Relaxed structures: NbWS4

In a sheet of NbWS4, every W atom was replaced by Ti or Re. Each began in the structure of NbWS4, and the atoms and the in-plane lattice relaxed within its symmetry.

A sheet of NbTiS4, spin-polarized, relaxed in PBE:
6
Lattice="-5.809 0 0 0 -3.3435 0 0 0 16.1021" pbc="T T F"
S -4.859 -1.672 6.512
S -1.921 0 6.513
Nb -2.929 -1.672 8.051
Ti -5.778 0 8.051
S -4.859 -1.672 9.59
S -1.921 0 9.59

A sheet of NbTiS4, held on the lattice of NbWS4, spin-polarized, relaxed in PBE:
6
Lattice="-5.6848 0 0 0 -3.2756 0 0 0 16.1413" pbc="T T F"
S -4.76 -1.638 6.513
S -1.876 0 6.512
Nb -2.864 -1.638 8.071
Ti -5.656 0 8.071
S -4.76 -1.638 9.628
S -1.876 0 9.629
